Relaxed structures: Cu4TlS3

One point defect at a time was put into Cu4TlS3: S vacancy (8-fold site); S-on-Tl antisite; Cu interstitial. The perfect cell has 32 atoms. Its lattice was held, and the atoms relaxed.

Cu4TlS3 (P4/mmm), relaxed in r2SCAN:
{"group": "P4/mmm", "cell": {"a": 3.857, "c": 9.413}, "sites": [["Cu", "4i", 0, 0.5, 0.3419], ["S", "1b", 0, 0, 0.5], ["S", "2h", 0.5, 0.5, 0.2105], ["Tl", "1a", 0, 0, 0]]}

A neutral S vacancy (8-fold site) in Cu4TlS3 (P4/mmm), 32-atom cell, relaxed in r2SCAN:
{"group": "I4/mmm", "cell": {"a": 7.715, "c": 18.827}, "sites": [["Cu", "16n", 0, 0.2344, 0.0693], ["Cu", "16n", 0, 0.2493, 0.4197], ["S", "2b", 0, 0, 0.5], ["S", "4c", 0, 0.5, 0], ["S", "16m", 0.2434, 0.2434, 0.1403], ["Tl", "4d", 0, 0.5, 0.25], ["Tl", "4e", 0, 0, 0.2464]]}

A neutral S vacancy (8-fold site) in Cu4TlS3 (P4/mmm), 32-atom cell, relaxed in PBEsol:
{"group": "I4/mmm", "cell": {"a": 7.579, "c": 18.637}, "sites": [["Cu", "16n", 0, 0.2359, 0.0693], ["Cu", "16n", 0, 0.2503, 0.419], ["S", "2b", 0, 0, 0.5], ["S", "4c", 0, 0.5, 0], ["S", "16m", 0.2427, 0.2427, 0.1431], ["Tl", "4d", 0, 0.5, 0.25], ["Tl", "4e", 0, 0, 0.25]]}

A neutral S-on-Tl antisite in Cu4TlS3 (P4/mmm), 32-atom cell, relaxed in r2SCAN:
32
Lattice="0 7.7149 0 -7.7149 0 0 3.8575 3.8575 9.4133" pbc="T T T"
S -1.762 1.753 0.355
S -5.699 1.908 1.949
S -1.917 5.689 1.95
S -5.744 5.735 1.975
S -1.824 1.813 2.466
Cu 0.034 5.742 3.116
Cu -5.757 7.671 3.117
Cu -5.731 3.83 3.194
Cu -3.839 5.724 3.194
Cu -3.927 1.895 3.347
Cu -1.907 3.917 3.347
Cu 0.259 1.891 3.386
Cu -1.897 7.444 3.386
S -3.834 3.826 4.731
S 0.068 3.84 4.704
S -3.848 7.64 4.704
S 0.086 7.621 4.682
Cu -1.875 7.65 6.136
Cu 0.057 9.581 6.137
Cu 1.96 3.739 6.17
Cu -1.895 3.849 6.181
Cu -3.746 5.747 6.168
Cu 0.008 5.746 6.176
Cu 1.958 7.7 6.178
Cu -3.857 9.6 6.18
S 1.995 5.713 7.212
S -1.894 9.6 7.295
S -1.869 5.758 7.427
S 1.949 9.577 7.428
Tl 0.019 7.687 9.37
Tl -3.706 7.875 9.358
Tl -0.17 11.414 9.358

A neutral S-on-Tl antisite in Cu4TlS3 (P4/mmm), 32-atom cell, relaxed in PBEsol:
32
Lattice="0 7.5788 0 -7.5788 0 0 3.7894 3.7894 9.3186" pbc="T T T"
S -1.71 1.701 0.148
S -5.615 1.882 1.887
S -5.648 5.639 1.926
S -1.89 5.607 1.887
S -1.782 1.772 2.349
Cu 0.025 5.631 3.105
Cu -5.637 7.545 3.105
Cu -5.633 3.763 3.185
Cu -3.772 5.622 3.184
Cu -3.832 1.88 3.252
Cu 0.231 1.859 3.34
Cu -1.886 3.824 3.251
Cu -1.868 7.339 3.341
S 0.086 7.484 4.646
S -3.758 3.749 4.69
S 0.035 3.778 4.662
S -3.787 7.536 4.663
Cu 1.906 3.619 6.061
Cu -3.628 5.664 6.06
Cu -1.83 7.525 6.097
Cu 0.045 9.399 6.096
Cu -1.853 3.778 6.152
Cu 0.004 5.652 6.158
Cu 1.92 7.566 6.157
Cu -3.787 9.423 6.154
S 2.003 5.567 7.138
S -1.862 9.433 7.312
S -1.838 5.664 7.43
S 1.906 9.408 7.431
Tl 0.004 7.565 9.306
Tl -3.638 7.756 9.297
Tl -0.186 11.209 9.297

A neutral Cu interstitial in Cu4TlS3 (P4/mmm), 32-atom cell, relaxed in r2SCAN (doubtful: the result may have an error that comes from the set-up or the analysis):
33
Lattice="0 7.7149 0 -7.7149 0 0 3.8575 3.8575 9.4133" pbc="T T T"
S -6.036 1.91 1.849
S -5.849 5.774 1.815
S -1.812 1.912 1.883
S -1.955 5.771 1.887
Cu -3.931 1.922 2.267
Cu -3.907 5.774 3.044
Cu -5.781 3.844 3.062
Cu -0.022 5.759 3.099
Cu -5.802 7.697 3.079
Cu -2.004 3.832 3.17
Cu -1.99 7.708 3.173
Cu -0.045 1.929 3.374
Cu -3.031 1.916 4.641
S -0.008 3.931 4.639
S -3.995 3.957 4.637
S -3.993 7.587 4.636
S -0.008 7.615 4.631
Cu -0.053 9.617 5.895
Cu -1.988 3.836 6.098
Cu -2.011 7.713 6.11
Cu 1.915 3.848 6.197
Cu -3.909 5.766 6.231
Cu -0.023 5.786 6.168
Cu 1.933 7.7 6.208
Cu -3.937 9.613 7.013
S -1.953 5.773 7.384
S -1.817 9.635 7.391
S 1.672 9.634 7.421
S 1.864 5.772 7.457
Tl -0.059 3.837 9.305
Tl -0.057 7.717 9.298
Tl 3.798 3.851 9.381
Tl 3.797 7.684 9.39

A neutral Cu interstitial in Cu4TlS3 (P4/mmm), 32-atom cell, relaxed in PBEsol (doubtful: the result may have an error that comes from the set-up or the analysis):
33
Lattice="0 7.5788 0 -7.5788 0 0 3.7894 3.7894 9.3186" pbc="T T T"
S -5.973 1.881 1.818
S -1.796 1.881 1.788
S -5.729 5.67 1.757
S -1.934 5.669 1.781
Cu -3.888 1.883 2.331
Cu -3.827 5.67 3.027
Cu -0.032 5.671 3.018
Cu -5.692 3.778 3.053
Cu -1.947 3.78 3.088
Cu -5.691 7.563 3.052
Cu -1.946 7.56 3.086
Cu -0.119 1.88 3.338
Cu -2.784 1.88 4.589
S -3.899 3.867 4.591
S 0 3.893 4.59
S 0 7.448 4.59
S -3.899 7.473 4.59
Cu -0.12 9.461 5.843
Cu -1.948 3.781 6.092
Cu 1.887 3.777 6.129
Cu -1.945 7.56 6.093
Cu 1.887 7.563 6.126
Cu -3.827 5.671 6.153
Cu -0.032 5.67 6.161
Cu -3.888 9.459 6.846
S -1.933 5.67 7.399
S 1.849 5.671 7.423
S -1.797 9.46 7.392
S 1.606 9.459 7.363
Tl -0.064 3.783 9.248
Tl -0.064 7.558 9.247
Tl 3.725 3.768 9.25
Tl 3.726 7.572 9.251
